Relaxed structures: HfTiTe4

Films of HfTiTe4 with (110) faces were cut to different thicknesses. Each has the bulk's composition, and bare surfaces. Indices refer to the conventional cell of the ordered crystal (Imma). On the cubic axes of the simpler crystal in which Ti and Hf aren't told apart, (110) is of the type {100}. The in-plane lattice was held at the bulk's, and all atoms relaxed.

The (110) surface of HfTiTe4 (Imma), 5.5 Å film, relaxed in r2SCAN:
12
Lattice="8.0107 0.003 0 -0.0197 8.0107 0 0 0 15.9357" pbc="T T F"
Te 5.87 1.912 6.221
Te 2.218 1.893 6.362
Te 2.107 6.011 6.399
Te 6.015 6.023 6.472
Ti 4.042 7.734 6.94
Hf 4.052 4.132 6.987
Hf 6.312 1.879 8.949
Ti 1.903 1.876 8.996
Te 0.186 3.844 9.463
Te 0.166 7.947 9.537
Te 4.078 0.039 9.573
Te 4.087 3.691 9.715

The (110) surface of HfTiTe4 (Imma), 5.5 Å film, relaxed in PBEsol:
12
Lattice="7.7948 -0.0001 0 -0.0222 7.7948 0 0 0 15.9357" pbc="T T F"
Te 5.697 1.884 6.166
Te 2.11 1.853 6.365
Te 1.962 5.862 6.425
Te 5.919 5.882 6.562
Ti 3.912 7.541 6.952
Hf 3.924 4.042 7.059
Hf 6.164 1.808 8.877
Ti 1.868 1.807 8.984
Te 0.203 3.809 9.374
Te 0.172 7.647 9.511
Te 3.958 7.783 9.571
Te 4.001 3.576 9.769

The (110) surface of HfTiTe4 (Imma), 8.3 Å film, relaxed in r2SCAN:
18
Lattice="8.0107 0.003 0 -0.0197 8.0107 0 0 0 18.6951" pbc="T T F"
Te 2.171 6.022 6.224
Te 6.004 6.029 6.312
Te 5.96 1.906 6.456
Te 2.199 1.896 6.554
Hf 4.079 4.086 6.873
Ti 4.071 7.785 6.869
Te 0.135 7.878 9.07
Te 0.156 3.92 9.159
Ti 2.108 1.894 9.348
Hf 6.113 1.895 9.348
Te 4.04 7.878 9.536
Te 4.061 3.92 9.625
Ti 0.125 4.013 11.826
Hf 0.117 7.712 11.822
Te 2.017 1.892 12.141
Te 6.267 1.884 12.239
Te 6.203 5.772 12.384
Te 2.025 5.776 12.471

The (110) surface of HfTiTe4 (Imma), 8.3 Å film, relaxed in PBEsol:
18
Lattice="7.7948 -0.0001 0 -0.0222 7.7948 0 0 0 18.6951" pbc="T T F"
Te 2.042 5.873 6.291
Te 5.901 5.88 6.381
Te 5.861 1.864 6.48
Te 2.076 1.85 6.581
Hf 3.964 3.97 6.928
Ti 3.957 7.604 6.907
Te 0.13 7.612 9.029
Te 0.156 3.872 9.14
Ti 2.05 1.842 9.348
Hf 5.948 1.842 9.348
Te 3.923 7.607 9.555
Te 3.949 3.866 9.666
Ti 0.122 3.875 11.788
Hf 0.114 7.508 11.767
Te 2.024 1.833 12.115
Te 6.034 1.82 12.215
Te 5.972 5.599 12.314
Te 2.036 5.605 12.404

The (110) surface of HfTiTe4 (Imma), 11.0 Å film, relaxed in r2SCAN:
24
Lattice="8.0107 0.003 0 -0.0197 8.0107 0 0 0 21.4545" pbc="T T F"
Te 2.161 6.001 6.199
Te 6.028 6.005 6.313
Te 5.965 1.88 6.383
Te 2.178 1.87 6.512
Hf 4.083 4.064 6.785
Ti 4.078 7.759 6.816
Ti 2.022 1.883 9.262
Hf 6.187 1.878 9.263
Te 0.167 3.911 9.322
Te 0.151 7.844 9.271
Te 4.076 3.862 9.517
Te 4.054 7.903 9.457
Te 2.1 5.833 11.937
Te 6.141 5.822 11.997
Te 2.16 1.923 12.133
Te 6.092 1.919 12.183
Ti 0.126 3.773 12.192
Hf 0.11 7.938 12.191
Ti 5.997 5.846 14.639
Hf 2.302 5.84 14.67
Te 0.113 3.929 14.943
Te 0.112 7.716 15.072
Te 4.237 7.79 15.141
Te 4.245 3.924 15.255

The (110) surface of HfTiTe4 (Imma), 11.0 Å film, relaxed in PBEsol:
24
Lattice="7.7948 -0.0001 0 -0.0222 7.7948 0 0 0 21.4545" pbc="T T F"
Te 2.013 5.842 6.375
Te 5.913 5.85 6.4
Te 5.879 1.825 6.466
Te 2.057 1.813 6.59
Hf 3.967 3.929 6.861
Ti 3.957 7.577 6.897
Hf 6.03 1.825 9.326
Te 0.167 3.879 9.305
Te 0.147 7.567 9.252
Ti 1.97 1.829 9.35
Te 3.939 7.64 9.524
Te 3.965 3.805 9.582
Te 2.09 5.675 11.873
Te 5.925 5.66 11.931
Te 2.175 1.877 12.149
Ti 0.119 3.675 12.104
Hf 0.104 7.735 12.128
Te 5.862 1.868 12.203
Hf 2.214 5.677 14.593
Ti 5.862 5.677 14.558
Te 0.103 3.761 14.864
Te 0.104 7.583 14.988
Te 4.132 3.728 15.079
Te 4.129 7.628 15.054
